Relaxed structures: NiAuBi3

In NiAuBi3, every Ni atom was replaced by Fe, Co, Cu or Pt. Each began in the structure of NiAuBi3, and the atoms and the lattice relaxed within its symmetry.

NiAuBi3 (P21/m), relaxed in optB86b-vdW (VASP):
{"group": "P2_1/m", "cell": {"a": 7.792, "b": 4.04, "c": 7.914, "beta": 98.38}, "sites": [["Au", "2e", 0.3913, 0.75, 0.7169], ["Bi", "2e", 0.0134, 0.75, 0.7106], ["Bi", "2e", 0.2846, 0.25, 0.9798], ["Bi", "2e", 0.3487, 0.75, 0.3403], ["Ni", "2e", 0.073, 0.75, 0.0823]]}

NiAuBi3 (P21/m), relaxed in GAM (VASP):
{"group": "P2_1/m", "cell": {"a": 8.101, "b": 4.142, "c": 8.416, "beta": 99.01}, "sites": [["Au", "2e", 0.3821, 0.75, 0.707], ["Bi", "2e", 0.0073, 0.75, 0.7334], ["Bi", "2e", 0.2755, 0.25, 0.9895], ["Bi", "2e", 0.3416, 0.75, 0.3257], ["Ni", "2e", 0.0716, 0.75, 0.0723]]}

FeAuBi3 (P21/m), spin-polarized, relaxed in PBEsol (our DFT code):
{"group": "P2_1/m", "cell": {"a": 7.751, "b": 4.028, "c": 7.831, "beta": 99.52}, "sites": [["Au", "2e", 0.3944, 0.75, 0.715], ["Bi", "2e", 0.0132, 0.75, 0.7068], ["Bi", "2e", 0.2938, 0.25, 0.977], ["Bi", "2e", 0.3428, 0.75, 0.3377], ["Fe", "2e", 0.0644, 0.75, 0.0678]]}

FeAuBi3 (P21/m), spin-polarized, relaxed in HISS (our DFT code):
{"group": "P2_1/m", "cell": {"a": 7.825, "b": 4.218, "c": 7.931, "beta": 99.52}, "sites": [["Au", "2e", 0.2859, 0.75, 0.6034], ["Bi", "2e", 0.037, 0.25, 0.701], ["Bi", "2e", 0.2926, 0.75, 0.9705], ["Bi", "2e", 0.3359, 0.25, 0.3674], ["Fe", "2e", 0.0689, 0.25, 0.0721]]}

FeAuBi3 (P21/m), spin-polarized, relaxed in HSE06 (our DFT code):
{"group": "P2_1/m", "cell": {"a": 7.9, "b": 4.127, "c": 7.99, "beta": 99.32}, "sites": [["Au", "2e", 0.2886, 0.75, 0.6037], ["Bi", "2e", 0.0272, 0.25, 0.6991], ["Bi", "2e", 0.2917, 0.75, 0.9691], ["Bi", "2e", 0.3325, 0.25, 0.3557], ["Fe", "2e", 0.0691, 0.25, 0.0668]]}

CoAuBi3 (P21/m), relaxed in PBEsol (our DFT code):
{"group": "P2_1/m", "cell": {"a": 7.715, "b": 4.001, "c": 7.808, "beta": 98.65}, "sites": [["Au", "2e", 0.3953, 0.75, 0.7188], ["Bi", "2e", 0.0116, 0.75, 0.7174], ["Bi", "2e", 0.2832, 0.25, 0.982], ["Bi", "2e", 0.3439, 0.75, 0.3414], ["Co", "2e", 0.0754, 0.75, 0.0797]]}

CoAuBi3 (P21/m), relaxed in HISS (our DFT code):
{"group": "P2_1/m", "cell": {"a": 7.755, "b": 3.942, "c": 8.032, "beta": 99.53}, "sites": [["Au", "2e", 0.3904, 0.75, 0.7126], ["Bi", "2e", 0.0125, 0.75, 0.7271], ["Bi", "2e", 0.2747, 0.25, 0.9908], ["Bi", "2e", 0.3415, 0.75, 0.3374], ["Co", "2e", 0.0783, 0.75, 0.0873]]}

CoAuBi3 (P21/m), relaxed in HSE06 (our DFT code):
{"group": "P2_1/m", "cell": {"a": 7.781, "b": 3.969, "c": 8.026, "beta": 99.3}, "sites": [["Au", "2e", 0.3928, 0.75, 0.7144], ["Bi", "2e", 0.0129, 0.75, 0.7266], ["Bi", "2e", 0.2772, 0.25, 0.9901], ["Bi", "2e", 0.3409, 0.75, 0.339], ["Co", "2e", 0.0784, 0.75, 0.084]]}

CuAuBi3 (P21/m), relaxed in PBEsol (our DFT code):
{"group": "P2_1/m", "cell": {"a": 7.753, "b": 4.127, "c": 7.797, "beta": 98.51}, "sites": [["Au", "2e", 0.2781, 0.75, 0.5974], ["Bi", "2e", 0.0351, 0.25, 0.7015], ["Bi", "2e", 0.2991, 0.75, 0.9743], ["Bi", "2e", 0.3437, 0.25, 0.3544], ["Cu", "2e", 0.0811, 0.25, 0.0627]]}

CuAuBi3 (P21/m), relaxed in HISS (our DFT code):
{"group": "P2_1/m", "cell": {"a": 7.784, "b": 4.269, "c": 7.8, "beta": 99.86}, "sites": [["Au", "2e", 0.4022, 0.75, 0.7177], ["Bi", "2e", 0.0273, 0.75, 0.7104], ["Bi", "2e", 0.2987, 0.25, 0.9474], ["Bi", "2e", 0.365, 0.75, 0.342], ["Cu", "2e", 0.0627, 0.75, 0.0835]]}

CuAuBi3 (P21/m), relaxed in HSE06 (our DFT code):
{"group": "P2_1/m", "cell": {"a": 7.804, "b": 4.263, "c": 7.808, "beta": 99.47}, "sites": [["Au", "2e", 0.282, 0.75, 0.5984], ["Bi", "2e", 0.0471, 0.25, 0.7022], ["Bi", "2e", 0.2927, 0.75, 0.9729], ["Bi", "2e", 0.3408, 0.25, 0.3635], ["Cu", "2e", 0.0829, 0.25, 0.0638]]}

PtAuBi3 (P21/m), relaxed in PBEsol (our DFT code):
{"group": "P2_1/m", "cell": {"a": 7.739, "b": 4.095, "c": 8.015, "beta": 95.99}, "sites": [["Au", "2e", 0.3992, 0.75, 0.7242], ["Bi", "2e", 0.0265, 0.75, 0.6855], ["Bi", "2e", 0.2942, 0.25, 0.9787], ["Bi", "2e", 0.3588, 0.75, 0.3497], ["Pt", "2e", 0.0738, 0.75, 0.1067]]}

PtAuBi3 (P21/m), relaxed in optB86b-vdW (VASP):
{"group": "P2_1/m", "cell": {"a": 7.802, "b": 4.094, "c": 8.141, "beta": 95.82}, "sites": [["Au", "2e", 0.4002, 0.75, 0.7254], ["Bi", "2e", 0.0267, 0.75, 0.6834], ["Bi", "2e", 0.2932, 0.25, 0.9798], ["Bi", "2e", 0.3555, 0.75, 0.3513], ["Pt", "2e", 0.0736, 0.75, 0.1078]]}

PtAuBi3 (P21/m), relaxed in GAM (VASP) (doubtful: it relaxed to a cell whose proportions differ from the given one's by over 8%):
{"group": "P2_1/m", "cell": {"a": 7.8, "b": 4.581, "c": 8.263, "beta": 93.41}, "sites": [["Au", "2e", 0.3864, 0.75, 0.7042], ["Bi", "2e", 0.0045, 0.75, 0.7233], ["Bi", "2e", 0.2953, 0.25, 0.978], ["Bi", "2e", 0.3663, 0.75, 0.3265], ["Pt", "2e", 0.0822, 0.75, 0.0821]]}

PtAuBi3 (P21/m), relaxed in HISS (our DFT code):
{"group": "P2_1/m", "cell": {"a": 7.787, "b": 4.104, "c": 8.119, "beta": 96.39}, "sites": [["Au", "2e", 0.3949, 0.75, 0.7176], ["Bi", "2e", 0.026, 0.75, 0.6914], ["Bi", "2e", 0.2865, 0.25, 0.979], ["Bi", "2e", 0.36, 0.75, 0.3432], ["Pt", "2e", 0.0743, 0.75, 0.1081]]}

PtAuBi3 (P21/m), relaxed in HSE06 (our DFT code):
{"group": "P2_1/m", "cell": {"a": 7.802, "b": 4.114, "c": 8.125, "beta": 96.27}, "sites": [["Au", "2e", 0.3962, 0.75, 0.7196], ["Bi", "2e", 0.0261, 0.75, 0.6907], ["Bi", "2e", 0.2885, 0.25, 0.9795], ["Bi", "2e", 0.3589, 0.75, 0.3448], ["Pt", "2e", 0.0744, 0.75, 0.1072]]}

PtAuBi3 (P21/m), held on the lattice of NiAuBi3, relaxed in r2SCAN (our DFT code):
{"group": "P2_1/m", "cell": {"a": 7.761, "b": 4.068, "c": 8.004, "beta": 98.21}, "sites": [["Au", "2e", 0.388, 0.75, 0.7211], ["Bi", "2e", 0.0177, 0.75, 0.6795], ["Bi", "2e", 0.2906, 0.25, 0.9764], ["Bi", "2e", 0.369, 0.75, 0.3471], ["Pt", "2e", 0.0743, 0.75, 0.1118]]}

PtAuBi3 (P21/m), held on the lattice of NiAuBi3, relaxed in PBEsol (our DFT code):
{"group": "P2_1/m", "cell": {"a": 7.707, "b": 4.026, "c": 7.828, "beta": 98.41}, "sites": [["Au", "2e", 0.3872, 0.75, 0.7235], ["Bi", "2e", 0.0155, 0.75, 0.6765], ["Bi", "2e", 0.2963, 0.25, 0.9777], ["Bi", "2e", 0.3691, 0.75, 0.3503], ["Pt", "2e", 0.0747, 0.75, 0.109]]}

PtAuBi3 (P21/m), held on the lattice of NiAuBi3, relaxed in HISS (our DFT code):
{"group": "P2_1/m", "cell": {"a": 7.746, "b": 4.02, "c": 7.978, "beta": 98.78}, "sites": [["Au", "2e", 0.3841, 0.75, 0.7176], ["Bi", "2e", 0.0154, 0.75, 0.6808], ["Bi", "2e", 0.2891, 0.25, 0.9768], ["Bi", "2e", 0.3697, 0.75, 0.3459], ["Pt", "2e", 0.0746, 0.75, 0.1119]]}

PtAuBi3 (P21/m), held on the lattice of NiAuBi3, relaxed in HSE06 (our DFT code):
{"group": "P2_1/m", "cell": {"a": 7.761, "b": 4.033, "c": 7.999, "beta": 98.72}, "sites": [["Au", "2e", 0.3851, 0.75, 0.7193], ["Bi", "2e", 0.0152, 0.75, 0.6805], ["Bi", "2e", 0.291, 0.25, 0.9778], ["Bi", "2e", 0.3688, 0.75, 0.3471], ["Pt", "2e", 0.0749, 0.75, 0.1107]]}
